Computed properties of Ba2AuNiSb2 (P-6m2)

This crystal was derived from Ba2PdNiSb2 (P-6m2) by replacing Pd by Au.

We optimised the atoms and lattice with plane-wave PBEsol in our DFT code, keeping the symmetry. For comparison we relaxed it with the hybrid HSE06 (our DFT code), the machine-learned potential MACE-MPA-0 and r2SCAN (our DFT code).

Computing times, on virtual CPUs of a shared AMD EPYC server
Method | k-points | One run
PBEsol (our DFT code) | 10×10×4 | 50 s on 1 CPU
r2SCAN (our DFT code) | 10×10×4 | 52 s on 1 CPU
HSE06 (our DFT code) | 8×8×3 | 54 s on 4 CPUs
HSE12 (our DFT code) | 8×8×3 | 1.8 min on 4 CPUs
HSE06 (VASP) | 8×8×4 | not given
MACE-MPA-0 | n/a | under 1 s on 1 CPU
PBEsol+DMFT (w2dynamics) | 10×10×4 | not given
One run is the wall time to compute the 6-atom cell from scratch, at fixed geometry with those k-points, plus any analysis of its bands, orbitals and charges, which differs between methods. HSE06 (VASP) takes its exact exchange from every second k-point along each axis. DMFT's k-points and times are for primitive cells, which can have fewer atoms, and one run covers its bands and all the iterations of its loop.

The properties listed below are for a state with no moment on Ni. HSE06 tends to make a metal's bands too wide and its moments too large, so a GGA is often nearer to measurement. The density of states is a broadened average over interpolated bands, and can be 20% or more from the value at the Fermi level itself.

The crystal is hexagonal (P-6m2). Its primitive cell in JSON:
{"lattice_angstrom": [[-2.2803, 3.9496, 0.0], [-2.2803, -3.9496, 0.0], [0.0, 0.0, 9.5953]], "species": ["Ni", "Au", "Sb", "Sb", "Ba", "Ba"], "fractional": [[0.3333, 0.6667, 0.0], [0.6667, 0.3333, 0.5], [0.3333, 0.6667, 0.5], [0.6667, 0.3333, 0.0], [0.0, 0.0, 0.2403], [0.0, 0.0, 0.7597]]}

At 0 K, PBEsol finds no imaginary vibration at the zone centre.

Property | PBEsol | HSE06 | MACE-MPA-0 | r2SCAN
Formation energy (eV/atom) | −0.745 | −0.855 | −0.749 | −0.860
Volume per atom (Å³) | 28.81 | 29.91 | 29.89 | 29.97
Bulk modulus (GPa) | 55 | 52 | 48 | 53
Density of states at E_F (states/eV per atom) | 0.65 | 0.24 | n/a | 0.64
Shear modulus (GPa) | 26 | 23 | 26 | 27
Debye temperature from elasticity (K) | 202 | 194 | 202 | 208
Highest phonon at Γ (cm⁻¹) | 180 | 169 | 161 | 171

It has no band gap in PBEsol. It has none in HSE06 or HSE12 either. GAM in the program VASP disagrees on the formation energy, giving −0.466 eV/atom. Dynamical mean-field theory (PBEsol+DMFT in w2dynamics; U = 8.5 eV and J = 0.93 eV on Ni d; a static U of 2 eV on Sb p) describes the paramagnet at 600 K. Such results depend on U and J, and some true Mott insulators stay metals. The paramagnet is a Fermi liquid. It has a mass enhancement of 2.9 and no large unscreened d moment.